Relaxed structures: AlB7N8

Hydrostatic pressure was applied to AlB7N8. The atoms and the lattice relaxed at each pressure.

AlB7N8 (Imm2), at 2 GPa, relaxed in PBE+D3(BJ) (VASP):
{"group": "Imm2", "cell": {"a": 2.572, "b": 24.725, "c": 4.524}, "sites": [["Al", "2a", 0, 0, 0.0204], ["B", "2b", 0, 0.5, 0.0118], ["B", "4d", 0, 0.1235, 0.328], ["B", "4d", 0, 0.25, 0.0001], ["B", "4d", 0, 0.3761, 0.3261], ["N", "2a", 0, 0, 0.3821], ["N", "2b", 0, 0.5, 0.3056], ["N", "4d", 0, 0.1244, 0.6598], ["N", "4d", 0, 0.2499, 0.3329], ["N", "4d", 0, 0.3767, 0.6598]]}

AlB7N8 (Imm2), at 4 GPa, relaxed in PBE+D3(BJ) (VASP):
{"group": "Imm2", "cell": {"a": 2.567, "b": 23.899, "c": 4.517}, "sites": [["Al", "2a", 0, 0, 0.0196], ["B", "2b", 0, 0.5, 0.0109], ["B", "4d", 0, 0.1236, 0.3284], ["B", "4d", 0, 0.25, 0.0006], ["B", "4d", 0, 0.376, 0.3262], ["N", "2a", 0, 0, 0.3813], ["N", "2b", 0, 0.5, 0.3045], ["N", "4d", 0, 0.1247, 0.66], ["N", "4d", 0, 0.2499, 0.3333], ["N", "4d", 0, 0.3766, 0.66]]}

AlB7N8 (Imm2), at 8 GPa, relaxed in PBE+D3(BJ) (VASP):
{"group": "Imm2", "cell": {"a": 2.558, "b": 22.796, "c": 4.505}, "sites": [["Al", "2a", 0, 0, 0.0202], ["B", "2b", 0, 0.5, 0.011], ["B", "4d", 0, 0.1236, 0.3286], ["B", "4d", 0, 0.2501, 0.0004], ["B", "4d", 0, 0.3759, 0.3259], ["N", "2a", 0, 0, 0.3819], ["N", "2b", 0, 0.5, 0.3046], ["N", "4d", 0, 0.125, 0.66], ["N", "4d", 0, 0.2499, 0.3331], ["N", "4d", 0, 0.3766, 0.6598]]}
